Relaxed structures: MgGa2Se2Te2

In MgGa2Se2Te2, every Ga atom was replaced by Sc or In. Each began in the structure of MgGa2Se2Te2, and the atoms and the lattice relaxed within its symmetry.

MgGa2Se2Te2 (P1), relaxed in r2SCAN+D4 (VASP):
7
Lattice="5.9184 -0.0043 0.0054 -0.0168 5.9877 -0.0132 -2.8824 -2.8515 5.6446" pbc="T T T"
Mg 5.893 5.969 0.005
Se 1.604 4.62 1.464
Te 4.329 1.689 1.566
Ga 0.15 3.206 2.81
Te -1.412 -1.112 4.077
Se 1.502 1.674 4.139
Ga 0.073 0.389 5.625

MgSc2Se2Te2 (P1), relaxed in PBEsol (our DFT code):
7
Lattice="5.9817 0.0108 -0.04 -0.0017 6.1279 -0.0705 -2.9634 -2.9804 6.1223" pbc="T T T"
Mg 0.007 0.038 0.011
Se 1.566 4.775 1.459
Te 4.37 1.626 1.625
Sc 0.196 3.249 2.988
Te -1.561 -1.228 4.421
Se 1.561 1.701 4.497
Sc 0.041 0.359 6.043

MgSc2Se2Te2 (P1), relaxed in LDA (CP2K):
7
Lattice="5.9129 0.0128 -0.0401 0.0004 6.0382 -0.0848 -2.9308 -2.9536 6.0665" pbc="T T T"
Se 1.575 4.73 1.466
Te 4.291 1.587 1.63
Sc 0.2 3.192 2.948
Te -1.555 -1.195 4.357
Se 1.555 1.62 4.411
Sc 0.043 0.342 5.989
Mg -2.928 -2.915 6.065

MgIn2Se2Te2 (P1), relaxed in PBEsol (our DFT code):
7
Lattice="5.9707 -0.0004 -0.0112 -0.013 6.0768 -0.0155 -2.9259 -2.8983 6.0326" pbc="T T T"
Mg 0.004 0.011 0.016
Se 1.643 4.846 1.555
Te 4.324 1.534 1.689
In 0.138 3.259 2.997
Te -1.62 -1.096 4.329
Se 1.681 1.682 4.413
In 0.071 0.368 5.996

MgIn2Se2Te2 (P1), relaxed in r2SCAN+D4 (VASP):
7
Lattice="6.0245 0.0013 -0.0161 -0.0113 6.127 -0.019 -2.958 -2.9264 6.0681" pbc="T T T"
Mg 0.006 0.008 0.013
Se 1.621 4.86 1.531
Te 4.402 1.573 1.657
In 0.142 3.286 3.011
Te -1.611 -1.144 4.385
Se 1.662 1.727 4.468
In 0.063 0.37 6.029

MgIn2Se2Te2 (P1), relaxed in LDA (CP2K):
7
Lattice="5.9193 0.003 -0.0113 -0.0095 6.0055 -0.034 -2.9024 -2.8844 5.9997" pbc="T T T"
Mg 0 -0.001 0.006
Se 1.65 4.82 1.558
Te 4.27 1.506 1.682
In 0.148 3.214 2.967
Te -1.622 -1.084 4.298
Se 1.679 1.608 4.347
In 0.069 0.355 5.96

MgSc2Se2Te2 (P1), held on the lattice of MgGa2Se2Te2, relaxed in r2SCAN (our DFT code):
7
Lattice="5.9655 -0.0048 0.0055 -0.0174 6.0342 -0.005 -2.905 -2.8656 5.6648" pbc="T T T"
Mg 5.922 6.007 0.019
Se 1.631 4.836 1.492
Te 4.36 1.579 1.581
Sc 0.195 3.239 2.832
Te -1.586 -1.14 4.079
Se 1.667 1.646 4.149
Sc 0.046 0.422 5.642

MgSc2Se2Te2 (P1), held on the lattice of MgGa2Se2Te2, relaxed in PBEsol (our DFT code):
7
Lattice="5.8958 -0.0055 0.0095 -0.018 5.9599 -0.0119 -2.8668 -2.8365 5.6215" pbc="T T T"
Mg 5.844 5.908 0.019
Se 1.657 4.817 1.517
Te 4.285 1.557 1.596
Sc 0.209 3.204 2.811
Te -1.597 -1.109 4.016
Se 1.668 1.567 4.073
Sc 0.037 0.417 5.595

MgSc2Se2Te2 (P1), held on the lattice of MgGa2Se2Te2, relaxed in LDA (CP2K):
7
Lattice="5.8203 -0.005 0.0054 -0.0173 5.8859 -0.0236 -2.8342 -2.8125 5.6238" pbc="T T T"
Mg 5.77 5.83 0
Se 1.649 4.766 1.522
Te 4.215 1.538 1.592
Sc 0.212 3.159 2.801
Te -1.582 -1.096 4.01
Se 1.642 1.515 4.051
Sc 0.029 0.406 5.592
